Orthorhombic Ir2NiAgAl8 from first principles

This crystal was modelled from Ir2PtCuAl8 (C222; itself made from Al2Cu by substitution) by replacing Pt by Ni, then replacing Cu by Ag.

Method
PBEsol: plane-wave DFT (GPAW), gave the structure
MACE-MPA-0: machine-learned potential, relaxed for itself
PBE: plane-wave DFT (VASP), relaxed for itself

Computing times, on virtual CPUs of a shared server
Method | k-points | One run
PBEsol (GPAW) | 7×7×4 | 2.5 min on 6 CPUs
PBE (VASP) | 7×7×4 | not given
r2SCAN (VASP) | 7×7×4 | not given
MACE-MPA-0 | n/a | 1.3 s on 1 CPU
One run is the wall time to compute the 12-atom cell from scratch, at fixed geometry with those k-points, plus any analysis of its bands, orbitals and charges, which differs between methods.

The density of states is a broadened average over interpolated bands, and can be 20% or more from the value at the Fermi level itself. The properties listed below are for a state with no moment on Ni.

Structure
The crystal is orthorhombic, C222 (No. 21), with a = 5.192 Å, b = 8.470 Å, c = 8.470 Å. Its sites are Al 8l (0.230, 0.085, 0.260), 4k (1/4, 1/4, 0.578), 4k (1/4, 3/4, 0.094); Ag 2b (0, 1/2, 0); Ir 2a (0, 0, 0), 2c (0, 1/2, 1/2); Ni 2d (0, 0, 1/2).

Stability
At 0 K, MACE-MPA-0 finds no imaginary vibration in a supercell of 48 atoms.

Properties
Formation energy (eV/atom): PBEsol gives −0.413, MACE-MPA-0 gives −0.441, PBE gives −0.418
Volume per atom (Å³): PBEsol gives 15.52, MACE-MPA-0 gives 15.74, PBE gives 15.88
Bulk modulus (GPa): MACE-MPA-0 gives 134
Density of states within 0.4 eV of E_F (states/eV per atom): PBEsol gives 0.43, PBE gives 0.44

It has no band gap in PBEsol.